Relaxed structures: SnSi3Ge4

In SnSi3Ge4, every Sn atom was replaced by Zr or Pb. Each began in the structure of SnSi3Ge4, and the atoms and the lattice relaxed within its symmetry.

ZrSi3Ge4 (P3m1), unstable to distortion according to a learned potential, relaxed in PBEsol (GPAW):
{"group": "P3m1", "cell": {"a": 3.972, "c": 13.665}, "sites": [["Ge", "1a", 0, 0, 0.4155], ["Ge", "1b", "1/3", "2/3", 0.6492], ["Ge", "1b", "1/3", "2/3", 0.832], ["Ge", "1c", "2/3", "1/3", 0.3535], ["Si", "1a", 0, 0, 0.5919], ["Si", "1a", 0, 0, 0.8916], ["Si", "1c", "2/3", "1/3", 0.1776], ["Zr", "1a", 0, 0, 0.0887]]}

PbSi3Ge4 (P3m1), relaxed in PBEsol (GPAW):
{"group": "P3m1", "cell": {"a": 4.039, "c": 13.362}, "sites": [["Ge", "1a", 0, 0, 0.4138], ["Ge", "1b", "1/3", "2/3", 0.6495], ["Ge", "1b", "1/3", "2/3", 0.8361], ["Ge", "1c", "2/3", "1/3", 0.3524], ["Pb", "1a", 0, 0, 0.0903], ["Si", "1a", 0, 0, 0.5934], ["Si", "1a", 0, 0, 0.8923], ["Si", "1c", "2/3", "1/3", 0.1722]]}
